Relaxed structures: HfOS

In HfOS, one S atom in 8 was replaced by P, Cl or As. All runs used one cell of 24 atoms, in which the atoms and the lattice relaxed.

P substituting for S in HfOS (P213), 1 in 8, spin-polarized, relaxed in PBEsol (VASP):
{"group": "R3", "cell": {"a": 7.987, "c": 19.426}, "sites": [["Hf", "3a", 0, 0, 0.3403], ["Hf", "3a", 0, 0, 0.8403], ["Hf", "9b", 0.1197, 0.7396, 0.2203], ["Hf", "9b", 0.1199, 0.7388, 0.7202], ["O", "3a", 0, 0, 0.0468], ["O", "3a", 0, 0, 0.5485], ["O", "9b", 0.0357, 0.7695, 0.3171], ["O", "9b", 0.0405, 0.7719, 0.8181], ["P", "3a", 0, 0, 0.703], ["S", "3a", 0, 0, 0.2079], ["S", "9b", 0.1107, 0.3874, 0.5976], ["S", "9b", 0.1112, 0.3892, 0.0979]]}

Cl substituting for S in HfOS (P213), 1 in 8, relaxed in PBEsol (VASP):
{"group": "R3", "cell": {"a": 7.98, "c": 19.42}, "sites": [["Cl", "3a", 0, 0, 0.7072], ["Hf", "3a", 0, 0, 0.3401], ["Hf", "3a", 0, 0, 0.8468], ["Hf", "9b", 0.1182, 0.7386, 0.2185], ["Hf", "9b", 0.1202, 0.7336, 0.7198], ["O", "3a", 0, 0, 0.0483], ["O", "3a", 0, 0, 0.5495], ["O", "9b", 0.0371, 0.7749, 0.8154], ["O", "9b", 0.0439, 0.771, 0.3174], ["S", "3a", 0, 0, 0.2078], ["S", "9b", 0.1088, 0.3876, 0.0971], ["S", "9b", 0.1095, 0.3866, 0.5986]]}

As substituting for S in HfOS (P213), 1 in 8, spin-polarized, relaxed in PBEsol (VASP):
{"group": "R3", "cell": {"a": 8.018, "c": 19.388}, "sites": [["As", "3a", 0, 0, 0.6998], ["Hf", "3a", 0, 0, 0.3404], ["Hf", "3a", 0, 0, 0.8416], ["Hf", "9b", 0.1196, 0.7352, 0.7205], ["Hf", "9b", 0.1196, 0.7394, 0.2203], ["O", "3a", 0, 0, 0.0468], ["O", "3a", 0, 0, 0.5478], ["O", "9b", 0.0327, 0.7692, 0.3169], ["O", "9b", 0.0396, 0.7718, 0.8182], ["S", "3a", 0, 0, 0.2077], ["S", "9b", 0.1099, 0.3885, 0.0981], ["S", "9b", 0.1113, 0.3871, 0.5979]]}
